Relaxed structures: CdZn3S2Te2

One point defect at a time was put into CdZn3S2Te2: S vacancy (next to 3 Cd and 1 Zn); Zn vacancy (next to 4 Te); Cd vacancy. The perfect cell has 32 atoms. Its lattice was held, and the atoms relaxed.

CdZn3S2Te2 (P3m1), relaxed in r2SCAN (our DFT code):
{"group": "P3m1", "cell": {"a": 4.164, "c": 13.569}, "sites": [["Cd", "1a", 0, 0, 0.25], ["S", "1a", 0, 0, 0.0618], ["S", "1b", "1/3", "2/3", 0.3122], ["Te", "1b", "1/3", "2/3", 0.8214], ["Te", "1c", "2/3", "1/3", 0.5556], ["Zn", "1b", "1/3", "2/3", 0.0161], ["Zn", "1b", "1/3", "2/3", 0.4833], ["Zn", "1c", "2/3", "1/3", 0.7496]]}

CdZn3S2Te2 (P3m1), relaxed in PBEsol (our DFT code):
{"group": "P3m1", "cell": {"a": 4.13, "c": 13.466}, "sites": [["Cd", "1a", 0, 0, 0.2497], ["S", "1a", 0, 0, 0.0617], ["S", "1b", "1/3", "2/3", 0.3117], ["Te", "1b", "1/3", "2/3", 0.8218], ["Te", "1c", "2/3", "1/3", 0.5557], ["Zn", "1b", "1/3", "2/3", 0.0167], ["Zn", "1b", "1/3", "2/3", 0.4829], ["Zn", "1c", "2/3", "1/3", 0.7496]]}

CdZn3S2Te2 (P3m1), relaxed in r2SCAN+SOC (our DFT code):
{"group": "P3m1", "cell": {"a": 4.163, "c": 13.57}, "sites": [["Cd", "1a", 0, 0, 0.7501], ["S", "1a", 0, 0, 0.9381], ["S", "1b", "1/3", "2/3", 0.6879], ["Te", "1b", "1/3", "2/3", 0.1785], ["Te", "1c", "2/3", "1/3", 0.4444], ["Zn", "1b", "1/3", "2/3", 0.5168], ["Zn", "1b", "1/3", "2/3", 0.9838], ["Zn", "1c", "2/3", "1/3", 0.2504]]}

CdZn3S2Te2 (P3m1), relaxed in LDA (CP2K):
{"group": "P3m1", "cell": {"a": 4.102, "c": 13.387}, "sites": [["Cd", "1a", 0, 0, 0.2492], ["S", "1a", 0, 0, 0.0608], ["S", "1b", "1/3", "2/3", 0.3126], ["Te", "1b", "1/3", "2/3", 0.8219], ["Te", "1c", "2/3", "1/3", 0.5559], ["Zn", "1b", "1/3", "2/3", 0.0166], ["Zn", "1b", "1/3", "2/3", 0.4834], ["Zn", "1c", "2/3", "1/3", 0.7496]]}

A neutral S vacancy (next to 3 Cd and 1 Zn) in CdZn3S2Te2 (P3m1), 32-atom cell, relaxed in r2SCAN (our DFT code):
{"group": "P3m1", "cell": {"a": 8.327, "c": 13.569}, "sites": [["Cd", "1b", "1/3", "2/3", 0.7445], ["Cd", "3d", 0.2926, 0.1463, 0.7395], ["S", "1b", "1/3", "2/3", 0.9348], ["S", "3d", 0.328, 0.164, 0.9314], ["S", "3d", 0.5028, 0.0055, 0.6903], ["Te", "1a", 0, 0, 0.1792], ["Te", "1c", "2/3", "1/3", 0.4443], ["Te", "3d", 0.0011, 0.5005, 0.1781], ["Te", "3d", 0.1627, 0.3255, 0.4517], ["Zn", "1a", 0, 0, 0.5452], ["Zn", "1a", 0, 0, 0.9835], ["Zn", "1c", "2/3", "1/3", 0.25], ["Zn", "3d", 0.0016, 0.5008, 0.9794], ["Zn", "3d", 0.1657, 0.3314, 0.2536], ["Zn", "3d", 0.5001, 0.0002, 0.5194]]}

A neutral S vacancy (next to 3 Cd and 1 Zn) in CdZn3S2Te2 (P3m1), 32-atom cell, relaxed in PBEsol (our DFT code):
{"group": "P3m1", "cell": {"a": 8.259, "c": 13.466}, "sites": [["Cd", "1b", "1/3", "2/3", 0.7445], ["Cd", "3d", 0.2955, 0.1478, 0.7387], ["S", "1b", "1/3", "2/3", 0.9345], ["S", "3d", 0.3282, 0.1641, 0.9306], ["S", "3d", 0.5024, 0.0048, 0.6895], ["Te", "1a", 0, 0, 0.1779], ["Te", "1c", "2/3", "1/3", 0.4439], ["Te", "3d", 0.0016, 0.5008, 0.1781], ["Te", "3d", 0.1605, 0.321, 0.4526], ["Zn", "1a", 0, 0, 0.5555], ["Zn", "1a", 0, 0, 0.9821], ["Zn", "1c", "2/3", "1/3", 0.2498], ["Zn", "3d", 0.0013, 0.5006, 0.518], ["Zn", "3d", 0.0017, 0.5008, 0.979], ["Zn", "3d", 0.1651, 0.3303, 0.2546]]}

A neutral S vacancy (next to 3 Cd and 1 Zn) in CdZn3S2Te2 (P3m1), 32-atom cell, relaxed in r2SCAN+SOC (our DFT code):
{"group": "P3m1", "cell": {"a": 8.327, "c": 13.57}, "sites": [["Cd", "1b", "1/3", "2/3", 0.7445], ["Cd", "3d", 0.293, 0.1465, 0.7394], ["S", "1b", "1/3", "2/3", 0.9348], ["S", "3d", 0.328, 0.164, 0.9313], ["S", "3d", 0.5027, 0.0054, 0.6902], ["Te", "1a", 0, 0, 0.179], ["Te", "1c", "2/3", "1/3", 0.4443], ["Te", "3d", 0.0011, 0.5005, 0.1781], ["Te", "3d", 0.1625, 0.325, 0.4518], ["Zn", "1a", 0, 0, 0.5466], ["Zn", "1a", 0, 0, 0.9833], ["Zn", "1c", "2/3", "1/3", 0.25], ["Zn", "3d", 0.0016, 0.5008, 0.9793], ["Zn", "3d", 0.1657, 0.3313, 0.2537], ["Zn", "3d", 0.5, 0.0001, 0.5193]]}

A neutral S vacancy (next to 3 Cd and 1 Zn) in CdZn3S2Te2 (P3m1), 32-atom cell, relaxed in LDA (CP2K):
{"group": "P3m1", "cell": {"a": 8.204, "c": 13.387}, "sites": [["Cd", "1b", "1/3", "2/3", 0.7435], ["Cd", "3d", 0.2871, 0.1435, 0.7386], ["S", "1b", "1/3", "2/3", 0.9347], ["S", "3d", 0.3277, 0.1639, 0.9313], ["S", "3d", 0.5034, 0.0069, 0.6899], ["Te", "1a", 0, 0, 0.1786], ["Te", "1c", "2/3", "1/3", 0.4438], ["Te", "3d", 0.0015, 0.5008, 0.1777], ["Te", "3d", 0.1613, 0.3226, 0.4528], ["Zn", "1a", 0, 0, 0.5525], ["Zn", "1a", 0, 0, 0.983], ["Zn", "1c", "2/3", "1/3", 0.2497], ["Zn", "3d", 0.0002, 0.5001, 0.519], ["Zn", "3d", 0.0018, 0.5009, 0.9784], ["Zn", "3d", 0.1654, 0.3307, 0.2544]]}

A neutral Zn vacancy (next to 4 Te) in CdZn3S2Te2 (P3m1), 32-atom cell, relaxed in r2SCAN (our DFT code):
{"group": "P3m1", "cell": {"a": 8.327, "c": 13.569}, "sites": [["Cd", "1c", "2/3", "1/3", 0.7508], ["Cd", "3d", 0.167, 0.334, 0.7513], ["S", "1b", "1/3", "2/3", 0.6858], ["S", "1c", "2/3", "1/3", 0.939], ["S", "3d", 0.1672, 0.3345, 0.9388], ["S", "3d", 0.3331, 0.1665, 0.6882], ["Te", "1a", 0, 0, 0.4297], ["Te", "1b", "1/3", "2/3", 0.1797], ["Te", "3d", 0.3108, 0.1554, 0.1815], ["Te", "3d", 0.5016, 0.0033, 0.4429], ["Zn", "1b", "1/3", "2/3", 0.5146], ["Zn", "1b", "1/3", "2/3", 0.9833], ["Zn", "3d", 0.319, 0.1595, 0.518], ["Zn", "3d", 0.3359, 0.168, 0.9875], ["Zn", "3d", 0.504, 0.008, 0.2472]]}

A neutral Zn vacancy (next to 4 Te) in CdZn3S2Te2 (P3m1), 32-atom cell, relaxed in PBEsol (our DFT code):
{"group": "P3m1", "cell": {"a": 8.259, "c": 13.466}, "sites": [["Cd", "1a", 0, 0, 0.7518], ["Cd", "3d", 0.5004, 0.0007, 0.7517], ["S", "1a", 0, 0, 0.9403], ["S", "1c", "2/3", "1/3", 0.6859], ["S", "3d", 0.1668, 0.3336, 0.6884], ["S", "3d", 0.5005, 0.001, 0.9391], ["Te", "1b", "1/3", "2/3", 0.426], ["Te", "1c", "2/3", "1/3", 0.1796], ["Te", "3d", 0.1818, 0.3636, 0.1827], ["Te", "3d", 0.3296, 0.1648, 0.4421], ["Zn", "1c", "2/3", "1/3", 0.5144], ["Zn", "1c", "2/3", "1/3", 0.9831], ["Zn", "3d", 0.1657, 0.3314, 0.9882], ["Zn", "3d", 0.1744, 0.3488, 0.5179], ["Zn", "3d", 0.3231, 0.1615, 0.2461]]}

A neutral Zn vacancy (next to 4 Te) in CdZn3S2Te2 (P3m1), 32-atom cell, relaxed in r2SCAN+SOC (our DFT code):
{"group": "P3m1", "cell": {"a": 8.327, "c": 13.57}, "sites": [["Cd", "1a", 0, 0, 0.7506], ["Cd", "3d", 0.5003, 0.0007, 0.7514], ["S", "1a", 0, 0, 0.9389], ["S", "1c", "2/3", "1/3", 0.6859], ["S", "3d", 0.1669, 0.3337, 0.6882], ["S", "3d", 0.5005, 0.0011, 0.9389], ["Te", "1b", "1/3", "2/3", 0.4298], ["Te", "1c", "2/3", "1/3", 0.1798], ["Te", "3d", 0.1779, 0.3558, 0.1816], ["Te", "3d", 0.3302, 0.1651, 0.4429], ["Zn", "1c", "2/3", "1/3", 0.5147], ["Zn", "1c", "2/3", "1/3", 0.9835], ["Zn", "3d", 0.1653, 0.3306, 0.9876], ["Zn", "3d", 0.1736, 0.3473, 0.5179], ["Zn", "3d", 0.3249, 0.1624, 0.247]]}

A neutral Zn vacancy (next to 4 Te) in CdZn3S2Te2 (P3m1), 32-atom cell, relaxed in LDA (CP2K):
{"group": "P3m1", "cell": {"a": 8.204, "c": 13.387}, "sites": [["Cd", "1c", "2/3", "1/3", 0.752], ["Cd", "3d", 0.167, 0.3341, 0.7522], ["S", "1b", "1/3", "2/3", 0.6851], ["S", "1c", "2/3", "1/3", 0.941], ["S", "3d", 0.1671, 0.3342, 0.9401], ["S", "3d", 0.3329, 0.1664, 0.6875], ["Te", "1a", 0, 0, 0.4254], ["Te", "1b", "1/3", "2/3", 0.1795], ["Te", "3d", 0.304, 0.152, 0.1824], ["Te", "3d", 0.5019, 0.0038, 0.4422], ["Zn", "1b", "1/3", "2/3", 0.514], ["Zn", "1b", "1/3", "2/3", 0.9833], ["Zn", "3d", 0.3179, 0.159, 0.5174], ["Zn", "3d", 0.3356, 0.1678, 0.9881], ["Zn", "3d", 0.5048, 0.0096, 0.2465]]}

A neutral Cd vacancy in CdZn3S2Te2 (P3m1), 32-atom cell, relaxed in r2SCAN (our DFT code):
{"group": "P3m1", "cell": {"a": 8.327, "c": 13.569}, "sites": [["Cd", "3d", 0.0113, 0.5057, 0.745], ["S", "1a", 0, 0, 0.9352], ["S", "1c", "2/3", "1/3", 0.6905], ["S", "3d", 0.0001, 0.5, 0.9366], ["S", "3d", 0.1595, 0.319, 0.6933], ["Te", "1b", "1/3", "2/3", 0.4463], ["Te", "1c", "2/3", "1/3", 0.1758], ["Te", "3d", 0.1672, 0.3344, 0.1766], ["Te", "3d", 0.3323, 0.1661, 0.4448], ["Zn", "1b", "1/3", "2/3", 0.253], ["Zn", "1c", "2/3", "1/3", 0.5237], ["Zn", "1c", "2/3", "1/3", 0.9731], ["Zn", "3d", 0.1603, 0.3206, 0.9732], ["Zn", "3d", 0.1665, 0.333, 0.5298], ["Zn", "3d", 0.3331, 0.1665, 0.2513]]}

A neutral Cd vacancy in CdZn3S2Te2 (P3m1), 32-atom cell, relaxed in PBEsol (our DFT code):
{"group": "P3m1", "cell": {"a": 8.259, "c": 13.466}, "sites": [["Cd", "3d", 0.0127, 0.5063, 0.7445], ["S", "1a", 0, 0, 0.9334], ["S", "1c", "2/3", "1/3", 0.6916], ["S", "3d", 0.0003, 0.5002, 0.9363], ["S", "3d", 0.1577, 0.3154, 0.6949], ["Te", "1b", "1/3", "2/3", 0.4468], ["Te", "1c", "2/3", "1/3", 0.175], ["Te", "3d", 0.1673, 0.3345, 0.1757], ["Te", "3d", 0.3319, 0.1659, 0.4448], ["Zn", "1b", "1/3", "2/3", 0.2534], ["Zn", "1c", "2/3", "1/3", 0.5242], ["Zn", "1c", "2/3", "1/3", 0.9725], ["Zn", "3d", 0.1606, 0.3211, 0.9727], ["Zn", "3d", 0.1666, 0.3333, 0.5307], ["Zn", "3d", 0.333, 0.1665, 0.2514]]}

A neutral Cd vacancy in CdZn3S2Te2 (P3m1), 32-atom cell, relaxed in r2SCAN+SOC (our DFT code):
{"group": "P3m1", "cell": {"a": 8.327, "c": 13.57}, "sites": [["Cd", "3d", 0.0121, 0.506, 0.7442], ["S", "1a", 0, 0, 0.9363], ["S", "1c", "2/3", "1/3", 0.6907], ["S", "3d", 0.0001, 0.5001, 0.9364], ["S", "3d", 0.1589, 0.3179, 0.6938], ["Te", "1b", "1/3", "2/3", 0.4467], ["Te", "1c", "2/3", "1/3", 0.1757], ["Te", "3d", 0.1672, 0.3344, 0.1765], ["Te", "3d", 0.3321, 0.1661, 0.4451], ["Zn", "1b", "1/3", "2/3", 0.2532], ["Zn", "1c", "2/3", "1/3", 0.5239], ["Zn", "1c", "2/3", "1/3", 0.9725], ["Zn", "3d", 0.1607, 0.3213, 0.9725], ["Zn", "3d", 0.1664, 0.3328, 0.5303], ["Zn", "3d", 0.3331, 0.1666, 0.2514]]}

A neutral Cd vacancy in CdZn3S2Te2 (P3m1), 32-atom cell, relaxed in LDA (CP2K):
{"group": "P3m1", "cell": {"a": 8.204, "c": 13.387}, "sites": [["Cd", "3d", 0.347, 0.1735, 0.7444], ["S", "1a", 0, 0, 0.6909], ["S", "1b", "1/3", "2/3", 0.9311], ["S", "3d", 0.0232, 0.5116, 0.6952], ["S", "3d", 0.3338, 0.1669, 0.9369], ["Te", "1a", 0, 0, 0.1749], ["Te", "1c", "2/3", "1/3", 0.4474], ["Te", "3d", 0.1675, 0.335, 0.4449], ["Te", "3d", 0.5005, 0.001, 0.1754], ["Zn", "1a", 0, 0, 0.5236], ["Zn", "1a", 0, 0, 0.9726], ["Zn", "1c", "2/3", "1/3", 0.2535], ["Zn", "3d", 0.0005, 0.5003, 0.5308], ["Zn", "3d", 0.0127, 0.5064, 0.9729], ["Zn", "3d", 0.1669, 0.3337, 0.2515]]}
